Orthorhombic Cr3CoS4Br4 from first principles

The starting structure is that of CrSBr (Pmmn), with 1/4 of the Cr replaced by Co in one ordered arrangement.

Method
Structure relaxed by rev-vdW-DF2 in the program VASP.

Computing times, on virtual CPUs of a shared server
Method | k-points | One run
rev-vdW-DF2 (VASP) | 6×4×4 | 4.9 min on 12 CPUs
One run is the wall time to compute the 12-atom cell from scratch, at fixed geometry with those k-points, plus any analysis of its bands, orbitals and charges, which differs between methods.

The formation energy's elemental references include the Br2 molecule and the S8 molecule. The spins were started parallel, and another order may lie lower.

Structure
data_Cr3CoS4Br4
_symmetry_space_group_name_H-M 'Amm2'
_symmetry_Int_Tables_number 38
_cell_length_a 4.641
_cell_length_b 6.958
_cell_length_c 15.882
_cell_angle_alpha 90
_cell_angle_beta 90
_cell_angle_gamma 90
loop_
_atom_site_label
_atom_site_fract_x
_atom_site_fract_y
_atom_site_fract_z
S1 0.5 0.239 0.0327
S2 0 0 0.9628
S3 0 0 0.4638
Cr1 0 0.2473 0.064
Cr2 0.5 0 0.4349
Co1 0.5 0 0.9367
Br1 0 0 0.6761
Br2 0.5 0.2569 0.3271
Br3 0 0 0.1782

Cr has 2 Br at 2.48 to 2.50 and 4 S at 2.35 to 2.39 Å; Co has 2 Br at 2.43 and 4 S at 2.26 to 2.36 Å.

Properties
Formation energy (eV/atom): rev-vdW-DF2 gives −0.806
Spin moment per atom (μB): rev-vdW-DF2 gives 0.75
Volume per atom (Å³): rev-vdW-DF2 gives 21.37

It has no band gap in rev-vdW-DF2.